Crystal record: Fe2MnAsO6 (R3)

The starting structure is that of Mn2SbFeO6 (R3), with the Mn on one of its sites replaced by Fe, and Sb replaced by As.

Method
VASP relaxed the atoms and the lattice in PBE+U, with PBE PAW potentials (O, Mn_pv, Fe_pv, As), a 520 eV cutoff, Gaussian smearing of 0.05 eV, U = 3.9 eV on Mn d, U = 5.3 eV on Fe d and 5×5×5 k-points along the computed cell's own vectors. r2SCAN was run once at that geometry, with no U, from the same starting spins. The spins are collinear and spin–orbit coupling is left out, so no moment has an orbital part. An atom's moment is the part within a sphere round it, so the atoms' moments needn't add up to the cell's. In a test, such moments on V to Ni lay typically 0.2 to 0.4 μB from measured ordered moments. In a test, a search of spin orders like the one below ended with antiparallel spins for three in four known antiferromagnets, and with parallel ones for seven in eight ferromagnets.

Computing times, on virtual CPUs of a shared Intel Xeon server
Method | k-points | Work | Runs | Total CPU time
PBE+U (VASP) | 5×5×5 | 1 cell of 10 atoms, relaxed | 16 | 82 min
r2SCAN (VASP) | 5×5×5 | 1 cell of 10 atoms, fixed geometry | 1 | 8.2 min
A total includes any relaxation, mostly from another method's geometry, and further runs for band edges, spin states, other properties or references, whose cells and meshes can differ.

A machine-learned potential finds that the relaxed structure, once disturbed, distorts and gains about 36 meV per atom or more. The PBE+U formation energy is against the pure elements, each relaxed by the same method but with no U on Mn or Fe. It includes the fitted corrections of Wang et al. (2021) that the Materials Project uses: −0.687 eV for each O, −1.668 eV for each Mn and −2.256 eV for each Fe. In a test on known compounds, such values lay typically 0.05 eV per atom from measured enthalpies, and over 0.18 in one case of ten. It doesn't show whether the crystal is stable against other compounds.

Structure
The crystal is trigonal (R3). Its 10-atom cell in JSON:
{"lattice_angstrom": [[2.6123, 1.5082, 4.58], [-2.6123, 1.5082, 4.58], [0.0, -3.0165, 4.58]], "species": ["O", "O", "O", "O", "O", "O", "Mn", "Fe", "Fe", "As"], "fractional": [[0.0984, 0.7188, 0.4222], [0.7188, 0.4222, 0.0984], [0.4222, 0.0984, 0.7188], [0.975, 0.2612, 0.528], [0.2612, 0.528, 0.975], [0.528, 0.975, 0.2612], [0.861, 0.861, 0.861], [0.1416, 0.1416, 0.1416], [0.6484, 0.6484, 0.6484], [0.3452, 0.3452, 0.3452]]}

Spin moments in μB, in the same order of atoms:
PBE+U: 0.09 0.09 0.09 0.08 0.08 0.08 4.60 4.26 −3.69 0.04
r2SCAN: 0.07 0.07 0.07 0.03 0.03 0.03 4.49 3.94 −3.78 0.03

Results
Net spin moment of the 10-atom cell: PBE+U gives 6.00 μB, r2SCAN gives 5.22 μB
Formation energy: PBE+U gives −1.730 eV/atom
Volume: PBE+U gives 10.83 Å³ per atom

In PBE+U the state given has antiparallel spins that don't cancel, and a gap at the computed k-points. Its spins started with sizes of 5 μB on Mn and 5 μB on Fe. The crystal was first relaxed from a start with parallel spins, and two other patterns of signs were then tried at that geometry. The lower lay 46 meV per atom of Fe or Mn below the first state, so it was relaxed in its turn and is the one given. The first had parallel spins, with a net moment of 14.00 μB for this cell. An order that wasn't tried may lie lower. The relaxation kept the symmetry of the atoms and their starting spins. Any distortions of under 0.02 Å were then averaged out. r2SCAN reached another spin state than PBE+U did.